Relaxed structures: TaVP2

Films of TaVP2 with (010) faces were cut to different thicknesses. Each has the bulk's composition, and bare surfaces. Indices refer to the conventional cell of the ordered crystal (Imm2). On the tetragonal axes of the simpler crystal in which V and Ta aren't told apart, (010) is of the type {100}. The in-plane lattice was held at the bulk's, and all atoms relaxed.

The (010) surface of TaVP2 (Imm2), 4.9 Å film, relaxed in PBE (Quantum ESPRESSO):
12
Lattice="11.0346 0 0 0 3.229 0 0 0 16.2906" pbc="T T F"
P 3.916 1.614 6.447
Ta 8.02 1.614 6.549
P 0.914 0 6.582
V 5.647 0 6.584
Ta 2.812 0 8.145
P 9.135 0 8.145
V 0.026 1.614 8.145
P 6.25 1.614 8.145
P 0.914 0 9.709
V 5.647 0 9.707
Ta 8.02 1.614 9.741
P 3.916 1.614 9.843

The (010) surface of TaVP2 (Imm2), 6.6 Å film, relaxed in PBE (Quantum ESPRESSO):
16
Lattice="11.0346 0 0 0 3.229 0 0 0 17.9359" pbc="T T F"
P 0.825 0 6.399
P 4.025 1.614 6.429
Ta 8.03 1.614 6.677
V 5.71 0 6.751
Ta 2.755 0 7.916
V 11.007 1.614 8.006
P 9.155 0 8.194
P 6.339 1.614 8.37
P 0.822 0 9.566
P 3.638 1.614 9.742
V 5.489 0 9.93
Ta 8.273 1.614 10.02
V 0.192 1.614 11.185
Ta 2.513 0 11.259
P 9.542 0 11.507
P 6.342 1.614 11.537

The (010) surface of TaVP2 (Imm2), 8.2 Å film, relaxed in PBE (Quantum ESPRESSO):
20
Lattice="11.0346 0 0 0 3.229 0 0 0 19.5813" pbc="T T F"
P 3.958 1.614 6.449
P 0.814 0 6.53
V 5.68 0 6.641
Ta 8.013 1.614 6.555
Ta 2.756 0 8.022
P 9.239 0 8.063
V 0.043 1.614 8.168
P 6.332 1.614 8.241
P 0.906 0 9.791
V 5.467 0 9.791
P 3.676 1.614 9.791
Ta 8.307 1.614 9.791
P 6.332 1.614 11.34
V 0.043 1.614 11.413
P 9.239 0 11.519
Ta 2.756 0 11.559
V 5.68 0 12.94
Ta 8.013 1.614 13.026
P 0.814 0 13.051
P 3.958 1.614 13.133

The (010) surface of TaVP2 (Imm2), 9.9 Å film, relaxed in PBE (Quantum ESPRESSO):
24
Lattice="11.0346 0 0 0 3.229 0 0 0 21.2266" pbc="T T F"
P 3.975 1.614 6.432
P 0.815 0 6.495
Ta 8.012 1.614 6.593
V 5.688 0 6.691
Ta 2.761 0 7.976
P 9.207 0 8.097
V 0.015 1.614 8.104
P 6.328 1.614 8.289
P 0.875 0 9.716
P 3.731 1.614 9.729
Ta 8.282 1.614 9.842
V 5.527 0 9.889
V 0.01 1.614 11.337
Ta 2.765 0 11.385
P 9.249 0 11.497
P 6.392 1.614 11.51
P 0.81 0 12.938
V 5.532 0 13.123
P 3.69 1.614 13.13
Ta 8.279 1.614 13.251
V 0.171 1.614 14.535
Ta 2.494 0 14.634
P 6.332 1.614 14.732
P 9.493 0 14.795
